Relaxed structures: ZrOS

One point defect at a time was put into ZrOS: S vacancy; Zr vacancy; H interstitial. The perfect cell has 48 atoms. Its lattice was held, and the atoms relaxed.

A neutral S vacancy in ZrOS (P4/nmm), 48-atom cell, relaxed in PBE:
{"group": "I4mm", "cell": {"a": 10.212, "c": 12.785}, "sites": [["O", "8c", 0.1239, 0.1239, 0.3707], ["O", "8c", 0.125, 0.125, 0.8741], ["O", "16e", 0.124, 0.3744, 0.8766], ["S", "2a", 0, 0, 0.6872], ["S", "4b", 0, 0.5, 0.1885], ["S", "8c", 0.2493, 0.2493, 0.1884], ["S", "8d", 0, 0.24, 0.065], ["S", "8d", 0, 0.2501, 0.5606], ["Zr", "2a", 0, 0, 0.47], ["Zr", "2a", 0, 0, 0.9759], ["Zr", "4b", 0, 0.5, 0.4735], ["Zr", "8c", 0.2492, 0.2492, 0.973], ["Zr", "8d", 0, 0.2489, 0.7767], ["Zr", "8d", 0, 0.2526, 0.2768]]}

A neutral Zr vacancy in ZrOS (P4/nmm), 48-atom cell, relaxed in PBE:
47
Lattice="7.2206 0 6.3923 0 7.2206 6.3923 -7.2206 0 6.3923" pbc="T T T"
S 0.02 1.833 2.381
Zr -3.534 1.806 5.137
Zr 3.603 1.788 5.198
Zr -0.024 5.415 5.198
O -3.61 0.002 6.402
O 1.928 1.842 6.439
O 0.029 3.74 6.439
O -1.894 1.794 6.454
O -1.862 5.435 6.52
Zr 1.706 0.064 7.531
Zr -1.749 3.519 7.531
Zr -1.784 0.028 7.608
Zr 5.492 0.085 7.621
Zr 1.795 3.608 7.588
Zr -5.411 0.012 7.688
S -3.647 1.737 8.812
S 0.004 1.816 8.761
S 3.683 1.838 8.821
S 3.605 5.417 8.804
S 0.025 5.496 8.821
S -3.991 5.042 9.042
S -5.231 3.802 10.263
S -1.932 7.101 10.306
S 1.774 0.041 10.36
S -1.772 3.587 10.36
S 1.816 3.628 10.353
S 5.377 3.69 10.419
S 1.877 7.189 10.419
Zr 0.002 1.815 11.466
Zr 3.607 5.419 11.508
Zr -0.006 5.499 11.529
Zr -3.578 5.455 11.619
O 1.813 1.789 12.721
O -0.023 3.625 12.721
O 0.005 0.009 12.764
O -1.803 1.818 12.764
O -3.584 3.639 12.793
O 3.595 3.619 12.788
O -5.395 5.449 12.793
O -1.811 5.423 12.794
O 1.806 5.407 12.788
O -0.018 7.14 12.847
O 3.623 7.171 12.913
Zr 1.726 3.539 13.89
Zr -1.801 3.622 14.08
S -0.076 5.386 15.204
S -1.815 7.218 16.802

A neutral H interstitial in ZrOS (P4/nmm), 48-atom cell, relaxed in PBE:
{"group": "C2/m", "cell": {"a": 16.362, "b": 10.212, "c": 10.212, "beta": 128.62}, "sites": [["H", "2a", 0, 0, 0], ["O", "8j", 0.2484, 0.3747, 0.4974], ["O", "8j", 0.2489, 0.1244, 0.9988], ["O", "8j", 0.2491, 0.3747, 0.7485], ["O", "8j", 0.2496, 0.3753, 0.2505], ["S", "4i", 0.063, 0.5, 0.4377], ["S", "4i", 0.0636, 0, 0.4382], ["S", "4i", 0.0641, 0.5, 0.9392], ["S", "4i", 0.0674, 0, 0.9406], ["S", "8j", 0.0634, 0.2487, 0.1883], ["S", "8j", 0.064, 0.2497, 0.6891], ["Zr", "4i", 0.1485, 0.5, 0.2731], ["Zr", "4i", 0.1503, 0.5, 0.7754], ["Zr", "4i", 0.1527, 0, 0.7728], ["Zr", "4i", 0.159, 0, 0.2883], ["Zr", "8j", 0.1491, 0.2499, 0.5242], ["Zr", "8j", 0.1517, 0.2519, 0.0268]]}
